Relaxed structures: NbO

Films of NbO with (110) faces were cut to different thicknesses. Each has the bulk's composition, and bare surfaces. The in-plane lattice was held at the bulk's, and all atoms relaxed.

The (110) surface of NbO (Pm-3m), 4.0 Å film, relaxed in PBEsol (Quantum ESPRESSO):
8
Lattice="4.1908 0 0 0 5.9268 0 0 0 15.9633" pbc="T T F"
Nb 0 0 6.645
O 2.095 2.963 6.662
O 0 1.482 7.982
Nb 2.095 1.482 7.982
O 0 4.445 7.982
Nb 2.095 4.445 7.982
O 2.095 0 9.301
Nb 0 2.963 9.318

The (110) surface of NbO (Pm-3m), 4.0 Å film, relaxed in LDA (SIESTA):
8
Lattice="4.1678 0 0 0 5.8941 0 0 0 15.9633" pbc="T T F"
Nb 0 0 6.648
O 2.084 2.947 6.662
O 0 1.474 7.982
Nb 2.084 1.474 7.982
O 0 4.421 7.982
Nb 2.084 4.421 7.982
O 2.084 0 9.302
Nb 0 2.947 9.315

The (110) surface of NbO (Pm-3m), 6.9 Å film, relaxed in PBEsol (Quantum ESPRESSO):
14
Lattice="4.1908 0 0 0 5.9268 0 0 0 18.9266" pbc="T T F"
Nb 0 0 6.675
O 2.095 2.963 6.672
Nb 2.095 1.476 7.925
Nb 2.095 4.45 7.925
O 0 1.486 7.982
O 0 4.441 7.982
O 2.095 0 9.463
Nb 0 2.963 9.463
O 0 1.486 10.944
O 0 4.441 10.944
Nb 2.095 1.476 11.001
Nb 2.095 4.45 11.001
Nb 0 0 12.252
O 2.095 2.963 12.255

The (110) surface of NbO (Pm-3m), 6.9 Å film, relaxed in LDA (SIESTA):
14
Lattice="4.1678 0 0 0 5.8941 0 0 0 18.9266" pbc="T T F"
Nb 0 0 6.687
O 2.084 2.947 6.678
Nb 2.084 1.466 7.932
Nb 2.084 4.428 7.932
O 0 1.482 7.99
O 0 4.412 7.99
O 2.084 0 9.463
Nb 0 2.947 9.463
O 0 1.482 10.936
O 0 4.412 10.936
Nb 2.084 1.466 10.994
Nb 2.084 4.428 10.994
Nb 0 0 12.24
O 2.084 2.947 12.249

The (110) surface of NbO (Pm-3m), 9.9 Å film, relaxed in PBEsol (Quantum ESPRESSO):
20
Lattice="4.1908 0 0 0 5.9268 0 0 0 21.89" pbc="T T F"
Nb 0 0 6.682
O 2.095 2.963 6.667
Nb 2.095 1.472 7.914
Nb 2.095 4.454 7.914
O 0 1.504 7.982
O 0 4.422 7.982
O 2.095 0 9.49
Nb 0 2.963 9.474
O 0 1.482 10.945
Nb 2.095 1.482 10.945
O 0 4.445 10.945
Nb 2.095 4.445 10.945
Nb 0 0 12.416
O 2.095 2.963 12.4
O 0 1.459 13.908
O 0 4.468 13.908
Nb 2.095 1.491 13.976
Nb 2.095 4.436 13.976
O 2.095 0 15.223
Nb 0 2.963 15.208

The (110) surface of NbO (Pm-3m), 9.9 Å film, relaxed in LDA (SIESTA):
20
Lattice="4.1678 0 0 0 5.8941 0 0 0 21.89" pbc="T T F"
Nb 0 0 6.701
O 2.084 2.947 6.682
Nb 2.084 1.461 7.93
Nb 2.084 4.433 7.93
O 0 1.499 8.001
O 0 4.395 8.001
O 2.084 0 9.496
Nb 0 2.947 9.48
O 0 1.474 10.945
Nb 2.084 1.474 10.945
O 0 4.421 10.945
Nb 2.084 4.421 10.945
Nb 0 0 12.41
O 2.084 2.947 12.394
O 0 1.448 13.889
O 0 4.446 13.889
Nb 2.084 1.486 13.96
Nb 2.084 4.408 13.96
O 2.084 0 15.208
Nb 0 2.947 15.189
